Magnetic moments of Ta2Co2O6F (Fd-3m)

The starting structure is that of Ca2Nb2O6F (Fd-3m), with Ca replaced by Co, and Nb replaced by Ta.

VASP relaxed the atoms and the lattice in PBE+U, with PBE PAW potentials (O, F, Co, Ta_pv), a 520 eV cutoff, Gaussian smearing of 0.05 eV, U = 3.32 eV on Co d and 4×4×4 k-points along the computed cell's own vectors. r2SCAN was run once at that geometry, with no U, from the same starting spins. The spins are collinear and spin–orbit coupling is left out, so no moment has an orbital part. An atom's moment is the part within a sphere round it, so the atoms' moments needn't add up to the cell's. In a test, such moments on V to Ni lay typically 0.2 to 0.4 μB from measured ordered moments. In a test, a search of spin orders like the one below ended with antiparallel spins for three in four known antiferromagnets, and with parallel ones for seven in eight ferromagnets.

Computing times, on virtual CPUs of a shared Intel Xeon server
Method | k-points | Work | Runs | Total CPU time
PBE+U (VASP) | 4×4×4 | 1 cell of 22 atoms, relaxed | 18 | 8.8 h
r2SCAN (VASP) | 4×4×4 | 1 cell of 22 atoms, fixed geometry | 1 | 54 min
A total includes any relaxation, mostly from another method's geometry, and further runs for band edges, spin states, other properties or references, whose cells and meshes can differ.

A machine-learned potential finds that the relaxed structure, once disturbed, distorts and gains about 61 meV per atom or more. In a metal, r2SCAN tends to overstate moments. The PBE+U formation energy is against the pure elements, each relaxed by the same method but with no U on Co. It includes the fitted corrections of Wang et al. (2021) that the Materials Project uses: −0.687 eV for each O, −0.462 eV for each F and −1.638 eV for each Co. In a test on known compounds, such values lay typically 0.05 eV per atom from measured enthalpies, and over 0.18 in one case of ten. It doesn't show whether the crystal is stable against other compounds.

The crystal is cubic (Fd-3m). Its 22-atom cell in extended XYZ format, in Å:
22
Lattice="0 5.0467 5.0467 5.0467 0 5.0467 5.0467 5.0467 0" pbc="T T T"
O 2.859 5.047 5.047
O 7.57 5.383 7.57
O 7.234 5.047 5.047
O 7.57 9.757 7.57
O 5.047 2.859 5.047
O 7.57 7.57 5.383
O 5.047 7.234 5.047
O 7.57 7.57 9.757
O 9.757 7.57 7.57
O 5.047 5.047 2.859
O 5.383 7.57 7.57
O 5.047 5.047 7.234
F 0 0 0
F 2.523 2.523 2.523
Co 1.262 1.262 1.262
Co 1.262 3.785 3.785
Co 3.785 3.785 1.262
Co 3.785 1.262 3.785
Ta 6.308 6.308 6.308
Ta 6.308 3.785 3.785
Ta 3.785 3.785 6.308
Ta 3.785 6.308 3.785

Spin moments in μB, in the same order of atoms:
PBE+U: 0.04 0.04 0.04 0.04 0.04 0.04 0.04 0.04 0.04 0.04 0.04 0.04 0.07 0.07 2.74 2.74 2.74 2.74 0.00 0.00 0.00 0.00
r2SCAN: 0.03 0.03 0.03 0.03 0.03 0.03 0.03 0.03 0.03 0.03 0.03 0.03 0.07 0.07 2.65 2.65 2.65 2.65 −0.11 −0.11 −0.11 −0.11

Property | Method and value
Net spin moment of the 22-atom cell | PBE+U gives 11.71 μB, r2SCAN gives 10.55 μB
Formation energy | PBE+U gives −2.430 eV/atom
Volume | PBE+U gives 11.68 Å³ per atom

In PBE+U the state given has parallel spins, and no gap or one of under 0.1 eV. Its spins started with sizes of 4 μB on Co. The crystal was first relaxed from a start with parallel spins, and two other patterns of signs were then tried at that geometry. The first state is the one given. The nearest other had antiparallel spins that don't cancel, with a net moment of 5.79 μB for this cell, and lay within 1 meV per atom of Co of it, above or below. So small a difference leaves the true order open. The relaxation kept the symmetry of the atoms and their starting spins. Any distortions of under 0.02 Å were then averaged out. r2SCAN reached another spin state than PBE+U did.